Relaxed structures: RbAg4In6

The amount of Hg in RbAg4In6 was varied, by putting it in place of one Ag atom (9-fold site) in cells of 33, 22 and 11 atoms. In each cell the atoms and the lattice relaxed.

RbAg4In6 (P-6m2), relaxed in rev-vdW-DF2 (CP2K):
{"group": "P-6m2", "cell": {"a": 8.281, "c": 4.641}, "sites": [["Ag", "1c", "1/3", "2/3", 0], ["Ag", "3k", 0.4209, 0.2105, 0.5], ["In", "3j", 0.5354, 0.0708, 0], ["In", "3k", 0.1995, 0.3991, 0.5], ["Rb", "1a", 0, 0, 0]]}

Hg substituting for Ag (9-fold site) in RbAg4In6 (P-6m2), 8.33% Hg, relaxed in r2SCAN (VASP):
{"group": "R32", "cell": {"a": 14.192, "c": 13.947}, "sites": [["Ag", "6c", 0, 0, 0.1656], ["Ag", "9d", 0, 0.4558, 0], ["Ag", "18f", 0.0001, 0.4562, 0.3334], ["Hg", "3b", 0, 0, 0.5], ["In", "9d", 0, 0.8676, 0], ["In", "9e", 0, 0.2078, 0.5], ["In", "18f", 0.0001, 0.8658, 0.6724], ["In", "18f", 0.0013, 0.2029, 0.8341], ["Rb", "9e", 0, 0.6695, 0.5]]}

Hg substituting for Ag (9-fold site) in RbAg4In6 (P-6m2), 8.33% Hg, relaxed in PBEsol (VASP):
{"group": "R32", "cell": {"a": 14.047, "c": 13.764}, "sites": [["Ag", "6c", 0, 0, 0.1655], ["Ag", "9d", 0, 0.455, 0], ["Ag", "18f", 0.0001, 0.4551, 0.3335], ["Hg", "3b", 0, 0, 0.5], ["In", "9d", 0, 0.8662, 0], ["In", "9e", 0, 0.2071, 0.5], ["In", "18f", 0.0002, 0.8646, 0.6722], ["In", "18f", 0.0011, 0.2023, 0.8341], ["Rb", "9e", 0, 0.6694, 0.5]]}

Hg substituting for Ag (9-fold site) in RbAg4In6 (P-6m2), 8.33% Hg, relaxed in rev-vdW-DF2 (CP2K):
{"group": "R32", "cell": {"a": 14.35, "c": 14.075}, "sites": [["Ag", "6c", 0, 0, 0.1654], ["Ag", "9d", 0, 0.4557, 0], ["Ag", "18f", 0.0001, 0.4558, 0.3337], ["Hg", "3b", 0, 0, 0.5], ["In", "9d", 0, 0.866, 0], ["In", "9e", 0, 0.2073, 0.5], ["In", "18f", 0.0001, 0.8645, 0.6723], ["In", "18f", 0.0009, 0.2023, 0.8341], ["Rb", "9e", 0, 0.6697, 0.5]]}

Hg substituting for Ag (9-fold site) in RbAg4In6 (P-6m2), 12.5% Hg, relaxed in r2SCAN (VASP):
{"group": "P-6m2", "cell": {"a": 8.222, "c": 9.292}, "sites": [["Ag", "1b", 0, 0, 0.5], ["Ag", "6n", 0.089, 0.5445, 0.2499], ["Hg", "1a", 0, 0, 0], ["In", "3j", 0.2049, 0.4099, 0], ["In", "3k", 0.2029, 0.4057, 0.5], ["In", "6n", 0.2695, 0.1348, 0.2571], ["Rb", "1e", "2/3", "1/3", 0], ["Rb", "1f", "2/3", "1/3", 0.5]]}

Hg substituting for Ag (9-fold site) in RbAg4In6 (P-6m2), 12.5% Hg, relaxed in PBEsol (VASP):
{"group": "P-6m2", "cell": {"a": 8.138, "c": 9.181}, "sites": [["Ag", "1b", 0, 0, 0.5], ["Ag", "6n", 0.0904, 0.5452, 0.2501], ["Hg", "1a", 0, 0, 0], ["In", "3j", 0.2046, 0.4091, 0], ["In", "3k", 0.2023, 0.4046, 0.5], ["In", "6n", 0.2716, 0.1358, 0.257], ["Rb", "1e", "2/3", "1/3", 0], ["Rb", "1f", "2/3", "1/3", 0.5]]}

Hg substituting for Ag (9-fold site) in RbAg4In6 (P-6m2), 12.5% Hg, relaxed in rev-vdW-DF2 (CP2K):
{"group": "P-6m2", "cell": {"a": 8.305, "c": 9.399}, "sites": [["Ag", "1b", 0, 0, 0.5], ["Ag", "6n", 0.0893, 0.5446, 0.25], ["Hg", "1a", 0, 0, 0], ["In", "3j", 0.2047, 0.4094, 0], ["In", "3k", 0.2025, 0.405, 0.5], ["In", "6n", 0.2718, 0.1359, 0.2571], ["Rb", "1e", "2/3", "1/3", 0], ["Rb", "1f", "2/3", "1/3", 0.5]]}

Hg substituting for Ag (9-fold site) in RbAg4In6 (P-6m2), 25% Hg, relaxed in r2SCAN (VASP):
{"group": "P-6m2", "cell": {"a": 8.34, "c": 4.598}, "sites": [["Ag", "3k", 0.2113, 0.4227, 0.5], ["Hg", "1e", "2/3", "1/3", 0], ["In", "3j", 0.0774, 0.5387, 0], ["In", "3k", 0.3915, 0.1957, 0.5], ["Rb", "1a", 0, 0, 0]]}

Hg substituting for Ag (9-fold site) in RbAg4In6 (P-6m2), 25% Hg, relaxed in PBEsol (VASP):
{"group": "P-6m2", "cell": {"a": 8.237, "c": 4.558}, "sites": [["Ag", "3k", 0.2121, 0.4242, 0.5], ["Hg", "1e", "2/3", "1/3", 0], ["In", "3j", 0.0767, 0.5383, 0], ["In", "3k", 0.389, 0.1945, 0.5], ["Rb", "1a", 0, 0, 0]]}

Hg substituting for Ag (9-fold site) in RbAg4In6 (P-6m2), 25% Hg, relaxed in rev-vdW-DF2 (CP2K):
{"group": "P-6m2", "cell": {"a": 8.403, "c": 4.676}, "sites": [["Ag", "3k", 0.2116, 0.4233, 0.5], ["Hg", "1e", "2/3", "1/3", 0], ["In", "3j", 0.0768, 0.5384, 0], ["In", "3k", 0.3891, 0.1946, 0.5], ["Rb", "1a", 0, 0, 0]]}
